Magnetic moments of Hg3Ni2Sb3 (Pn-3m)

The starting structure is that of Li3Ag2Ge3 (Pn-3m), with Ag replaced by Ni, Li replaced by Hg, and Ge replaced by Sb.

VASP relaxed the atoms and the lattice in PBE, with PBE PAW potentials (Ni_pv, Sb, Hg), a 520 eV cutoff, Gaussian smearing of 0.1 eV and 4×4×4 k-points along the computed cell's own vectors. The spins are collinear and spin–orbit coupling is left out, so no moment has an orbital part. An atom's moment is the part within a sphere round it, so the atoms' moments needn't add up to the cell's.

Computing times, on virtual CPUs of a shared Intel Xeon server
Method | k-points | Work | Runs | Total CPU time
PBE (VASP) | 4×4×4 | 1 cell of 16 atoms, relaxed | 3 | 50 min
A total includes any relaxation, mostly from another method's geometry, and further runs for band edges, spin states, other properties or references, whose cells and meshes can differ.

A machine-learned potential finds that the relaxed structure, once disturbed, distorts and gains about 287 meV per atom or more. The PBE formation energy is against the pure elements, each relaxed by the same method, and has no fitted corrections. In a test on known compounds, such values lay typically 0.05 eV per atom from measured enthalpies, and over 0.18 in one case of ten.

The crystal is cubic, Pn-3m (No. 224, origin choice 1), with a = 7.013 Å. These and the sites are of the conventional cell, and the computed one has 16 atoms.

Element | Site | Position | Spin moment in PBE (μB)
Ni | 4b | 1/4, 1/4, 1/4 | 0.00
Sb | 6d | 0, 0, 1/2 | 0.00
Hg | 2a | 0, 0, 0 | 0.00
Hg | 4c | 1/4, 1/4, 3/4 | 0.00

Property | Method and value
Net spin moment of the 16-atom cell | PBE gives 0.00 μB
Formation energy | PBE gives 0.383 eV/atom
Volume | PBE gives 21.56 Å³ per atom

In PBE the state given has no atom with a moment of 0.1 μB or more, and no gap or one of under 0.1 eV. Its spins started with sizes of 1.5 μB on Ni. The crystal was first relaxed from a start with parallel spins, and two other patterns of signs were then tried at that geometry. Both ended with much the same moments as the first. An order that wasn't tried may lie lower. The relaxation kept the symmetry of the atoms and their starting spins. Any distortions of under 0.02 Å were then averaged out.

As the formation energy is positive, the crystal is unstable against its elements in this method.